Crystal record: In2PI (R3m)

This crystal was built from Ga2PBr (R3m; itself made from GaS by substitution) by replacing Ga by In, then replacing Br by I.

VASP relaxed the cell in PBE+D3(BJ), with PBE PAW potentials (P, In_d, I), a 450 eV cutoff, Gaussian smearing of 0.02 eV. That geometry also served for the hybrid PBE0@PBE (GPAW). A copy was also relaxed with the machine-learned potential PET-OMAD-S+D3(BJ).

Computing times, on virtual CPUs of a shared server
Method | k-points | One run
PBE+D3(BJ) (VASP) | 8×8×8 | not given
r2SCAN+D3(BJ) (VASP) | 8×8×8 | not given
PBE0@PBE (GPAW) | 5×5×5 | 23 min on 2 CPUs
PET-OMAD-S+D3(BJ) | n/a | under 1 s on 1 CPU
One run is the wall time to compute the 4-atom cell from scratch, at fixed geometry with those k-points, plus any analysis of its bands, orbitals and charges, which differs between methods.

A machine-learned potential finds that this structure, once disturbed, distorts and gains at least 94 meV per atom. The PBE0@PBE k-mesh misses a band edge, which was reached by a step of 0.25 eV along the PBE+D3(BJ) bands. Spin-orbit coupling is left out of the properties listed below, though the crystal holds I. The formation energy's elemental references include the I2 molecule and orthorhombic P. In PBE+D3(BJ), the valence edge lies off the points of symmetry and was only roughly located, which at times puts the hole mass 10% or more off.

Property | Method and value
Band gap (eV) | PBE+D3(BJ) gives 0.92, PBE0@PBE gives 2.01
Formation energy (eV/atom) | PBE+D3(BJ) gives −0.155, PET-OMAD-S+D3(BJ) gives −0.121
Volume per atom (Å³) | PBE+D3(BJ) gives 33.78, PET-OMAD-S+D3(BJ) gives 31.05
Bulk modulus (GPa) | PET-OMAD-S+D3(BJ) gives 25
Harmonic-mean hole mass (m_e) | PBE+D3(BJ) gives 0.50

In PBE+D3(BJ) the gap is indirect; the valence edge is mainly I p, P p and In s; the conduction edge is mainly In p and I p.

At 0 K, PET-OMAD-S+D3(BJ) finds a vibration that is very soft or unstable.

The crystal is trigonal, R3m (No. 160, hexagonal axes), with a = 4.211 Å, c = 26.396 Å. Its sites are P 3a (0, 0, 0.7607); In 3a (0, 0, 0.0700), 3a (0, 0, 0.9541); I 3a (0, 0, 0.2152).